Monoclinic Tm2Cr3SnGe4 from first principles

The starting structure is that of Dy2Co3Ge5 (C2/c), with Dy replaced by Tm, Co replaced by Cr, and the Ge on one of its sites replaced by Sn.

Method
VASP relaxed the atoms and the lattice in PBE, with PBE PAW potentials (Cr_pv, Ge_d, Sn_d, Tm_3), a 520 eV cutoff, Gaussian smearing of 0.1 eV and 4×4×6 k-points along the computed cell's own vectors. The spins are collinear and spin–orbit coupling is left out, so no moment has an orbital part. An atom's moment is the part within a sphere round it, so the atoms' moments needn't add up to the cell's. In a test, such moments on V to Ni lay typically 0.2 to 0.4 μB from measured ordered moments. In a test, a search of spin orders like the one below ended with antiparallel spins for three in four known antiferromagnets, and with parallel ones for seven in eight ferromagnets.

Computing times, on virtual CPUs of a shared server
Method | k-points | Work | Runs | Total CPU time
PBE (VASP) | 4×4×6 | 1 cell of 20 atoms, relaxed | 10 | 25 h
A total includes any relaxation, mostly from another method's geometry, and further runs for band edges, spin states, other properties or references, whose cells and meshes can differ.

The 4f electrons of Tm are frozen in the core, as in Tm³⁺, so no computed moment includes theirs. By Hund's rules the free ion has 7 μB, from spin and orbit together, and a crystal's field can lower that. The PBE formation energy is against the pure elements, each relaxed by the same method, and has no fitted corrections. In a test on known compounds, such values lay typically 0.05 eV per atom from measured enthalpies, and over 0.18 in one case of ten. It doesn't show whether the crystal is stable against other compounds.

Structure
The crystal is monoclinic, C2/c (No. 15), with a = 11.324 Å, b = 12.923 Å, c = 5.781 Å, β = 119.6°. These and the sites are of the conventional cell, and the computed one has 20 atoms.

Element | Site | Position | Spin moment in PBE, without the 4f electrons of Tm (μB)
Cr | 4e | 0, 0.0079, 3/4 | −1.92
Cr | 8f | 0.0798, 0.6425, 0.0928 | 2.05
Ge | 4e | 0, 0.4960, 1/4 | −0.06
Ge | 4e | 0, 0.2085, 3/4 | −0.04
Ge | 8f | 0.1873, 0.0806, 0.1881 | −0.01
Sn | 4e | 0, 0.2046, 1/4 | −0.05
Tm | 8f | 0.2337, 0.3641, 0.2248 | −0.02

Results
Net spin moment of the 20-atom cell, without the 4f electrons of Tm: PBE gives 4.01 μB
Formation energy: PBE gives −0.218 eV/atom
Volume: PBE gives 18.38 Å³ per atom

In PBE the state given has antiparallel spins that don't cancel, and no gap or one of under 0.1 eV. Its spins started with sizes of 3 μB on Cr. The crystal was first relaxed from a start with parallel spins, and two other patterns of signs were then tried at that geometry. The lower lay 11 meV per atom of Cr below the first state, so it was relaxed in its turn and is the one given. The first had parallel spins, with a net moment of 11.67 μB for this cell. An order that wasn't tried may lie lower. The relaxation kept the symmetry of the atoms and their starting spins. Any distortions of under 0.02 Å were then averaged out.